Relaxed structures: Si8C5Ge3

In Si8C5Ge3, one Ge atom in 6 (site 1 of 2) was replaced by As or Sb. All runs used one cell of 32 atoms, in which the atoms and the lattice relaxed.

Si8C5Ge3 (P-4), relaxed in PBEsol (GPAW):
{"group": "P-4", "cell": {"a": 4.824, "c": 9.43}, "sites": [["C", "1b", 0, 0, 0.5], ["C", "1c", 0.5, 0.5, 0], ["C", "1d", 0.5, 0.5, 0.5], ["C", "2g", 0, 0.5, 0.2676], ["Ge", "1a", 0, 0, 0], ["Ge", "2g", 0, 0.5, 0.7464], ["Si", "4h", 0.2159, 0.7275, 0.3925], ["Si", "4h", 0.24, 0.3256, 0.1307]]}

As substituting for Ge (site 1 of 2) in Si8C5Ge3 (P-4), 1 in 6, relaxed in PBEsol (GPAW):
{"group": "I-4", "cell": {"a": 6.838, "c": 18.705}, "sites": [["As", "2a", 0, 0, 0], ["C", "2c", 0, 0.5, 0.25], ["C", "2d", 0, 0.5, 0.75], ["C", "4e", 0, 0, 0.2511], ["C", "4f", 0, 0.5, 0.5004], ["C", "8g", 0.2477, 0.2479, 0.8674], ["Ge", "2b", 0, 0, 0.5], ["Ge", "8g", 0.2482, 0.2507, 0.6278], ["Si", "8g", 0.0297, 0.2433, 0.8027], ["Si", "8g", 0.0307, 0.2456, 0.3038], ["Si", "8g", 0.0394, 0.7134, 0.0665], ["Si", "8g", 0.0427, 0.7177, 0.5655]]}

Sb substituting for Ge (site 1 of 2) in Si8C5Ge3 (P-4), 1 in 6, relaxed in PBEsol (GPAW):
{"group": "I-4", "cell": {"a": 6.876, "c": 18.799}, "sites": [["C", "2c", 0, 0.5, 0.25], ["C", "2d", 0, 0.5, 0.75], ["C", "4e", 0, 0, 0.249], ["C", "4f", 0, 0.5, 0.5006], ["C", "8g", 0.2471, 0.7514, 0.634], ["Ge", "2b", 0, 0, 0.5], ["Ge", "8g", 0.2478, 0.2493, 0.6285], ["Sb", "2a", 0, 0, 0], ["Si", "8g", 0.0294, 0.2423, 0.3021], ["Si", "8g", 0.0303, 0.2443, 0.8034], ["Si", "8g", 0.0418, 0.7184, 0.5654], ["Si", "8g", 0.0432, 0.7012, 0.07]]}
